Relaxed structures: Ga3AlSb4

Films of Ga3AlSb4 with (010) faces were cut to different thicknesses. Each has the bulk's composition, and bare surfaces. Indices refer to the conventional cell of the ordered crystal (Cm). On the cubic axes of the simpler crystal in which Al and Ga aren't told apart, (010) is of the type {110}. The in-plane lattice was held at the bulk's, and all atoms relaxed.

The (010) surface of Ga3AlSb4 (Cm), 4.3 Å film, relaxed in PBEsol (VASP):
16
Lattice="7.4977 -0.0002 0 -2.5167 14.1423 0 0 0 15.1671" pbc="T T F"
Sb 1.464 1.023 6.171
Sb 6.44 4.558 6.188
Sb 3.928 8.108 6.214
Sb 1.425 11.621 6.231
Ga 1.051 3.387 7.269
Al 6.035 6.926 7.333
Ga 3.543 10.478 7.316
Ga 1.032 14.003 7.304
Al 4.777 13.997 7.834
Ga 4.801 3.407 7.851
Ga 2.29 6.932 7.863
Ga -0.207 10.458 7.898
Sb 2.683 4.55 8.936
Sb 5.186 1.037 8.953
Sb 0.205 8.094 8.996
Sb 5.182 11.629 8.979

The (010) surface of Ga3AlSb4 (Cm), 6.5 Å film, relaxed in PBEsol (VASP):
24
Lattice="7.4977 -0.0002 0 -2.5167 14.1423 0 0 0 17.3342" pbc="T T F"
Sb 1.235 0.874 6.223
Sb 6.204 4.371 6.231
Sb 3.68 7.931 6.23
Sb 1.196 11.468 6.246
Ga 3.537 10.467 6.944
Ga 1.051 3.401 6.95
Al 6.028 6.92 6.96
Ga 1.038 14.004 6.958
Al 0.282 0.198 8.667
Sb 5.206 1.035 8.667
Ga 5.251 3.727 8.667
Sb 2.698 4.572 8.667
Ga 2.765 7.255 8.667
Sb 0.206 8.095 8.667
Ga 0.238 10.786 8.667
Sb 5.183 11.631 8.667
Ga 1.051 3.401 10.384
Al 6.028 6.92 10.374
Ga 3.537 10.467 10.391
Ga 1.038 14.004 10.376
Sb 1.235 0.874 11.111
Sb 6.204 4.371 11.103
Sb 3.68 7.931 11.104
Sb 1.196 11.468 11.088

The (010) surface of Ga3AlSb4 (Cm), 8.7 Å film, relaxed in PBEsol (VASP):
32
Lattice="7.4977 -0.0002 0 -2.5167 14.1423 0 0 0 19.5014" pbc="T T F"
Sb 1.246 0.881 6.159
Sb 6.203 4.372 6.204
Sb 3.686 7.93 6.193
Sb 1.203 11.47 6.214
Ga 0.993 3.355 7.041
Ga 3.481 10.421 7.038
Ga 0.978 13.966 7.048
Al 5.963 6.872 7.074
Al 0.171 0.122 8.499
Ga 5.137 3.645 8.542
Ga 2.648 7.177 8.533
Ga 0.134 10.714 8.539
Sb 5.133 0.984 8.745
Sb 2.625 4.518 8.744
Sb 5.117 11.585 8.735
Sb 0.138 8.054 8.755
Sb 1.396 0.982 10.746
Sb 6.375 4.514 10.766
Sb 3.875 8.055 10.757
Sb 1.367 11.59 10.757
Ga 3.907 0.106 10.969
Ga 1.392 3.643 10.962
Al -1.088 7.193 11.002
Ga 3.878 10.716 10.959
Al 4.705 13.943 12.427
Ga 4.739 3.35 12.463
Ga 2.236 6.895 12.454
Ga -0.266 10.427 12.46
Sb 4.945 0.859 13.309
Sb 2.461 4.399 13.287
Sb -0.012 7.952 13.342
Sb 4.945 11.443 13.298

The (010) surface of Ga3AlSb4 (Cm), 10.8 Å film, relaxed in PBEsol (VASP):
40
Lattice="7.4977 -0.0002 0 -2.5167 14.1423 0 0 0 21.6685" pbc="T T F"
Sb 1.197 0.845 6.206
Sb 6.163 4.333 6.235
Sb 3.641 7.898 6.226
Sb 1.163 11.44 6.248
Ga 0.971 3.338 7.019
Al 5.942 6.853 7.03
Ga 3.46 10.402 7.014
Ga 0.953 13.948 7.023
Al 0.15 0.11 8.57
Ga 5.123 3.635 8.597
Ga 2.633 7.171 8.591
Ga 0.122 10.71 8.598
Sb 5.118 0.979 8.683
Sb 2.615 4.515 8.684
Sb 0.128 8.052 8.664
Sb 5.107 11.575 8.679
Ga 3.85 0.067 10.834
Sb 1.342 0.945 10.834
Ga 1.341 3.604 10.834
Sb 6.324 4.473 10.834
Al -1.146 7.151 10.834
Sb 3.816 8.016 10.834
Ga 3.827 10.674 10.834
Sb 1.318 11.552 10.834
Sb 5.118 0.979 12.986
Sb 2.615 4.515 12.985
Sb 0.128 8.052 13.005
Sb 5.107 11.575 12.989
Al 0.15 0.11 13.099
Ga 5.123 3.635 13.072
Ga 2.633 7.171 13.077
Ga 0.122 10.71 13.071
Ga 0.971 3.338 14.65
Al 5.942 6.853 14.639
Ga 0.953 13.948 14.645
Ga 3.46 10.402 14.655
Sb 6.163 4.333 15.434
Sb 3.641 7.898 15.443
Sb 1.163 11.44 15.42
Sb 1.197 0.845 15.463
